Relaxed structures: GeTe

In GeTe, every Te atom was replaced by S or Se. Each began in the structure of GeTe, and the atoms and the lattice relaxed within its symmetry.

GeTe (R3m), relaxed in PBE (GPAW):
{"group": "R3m", "cell": {"a": 4.218, "c": 10.848}, "sites": [["Ge", "3a", 0, 0, 0.9953], ["Te", "3a", 0, 0, 0.5257]]}

GeSe (R3m), relaxed in PBE (GPAW):
{"group": "R3m", "cell": {"a": 3.971, "c": 10.315}, "sites": [["Ge", "3a", 0, 0, 0.0062], ["Se", "3a", 0, 0, 0.4728]]}
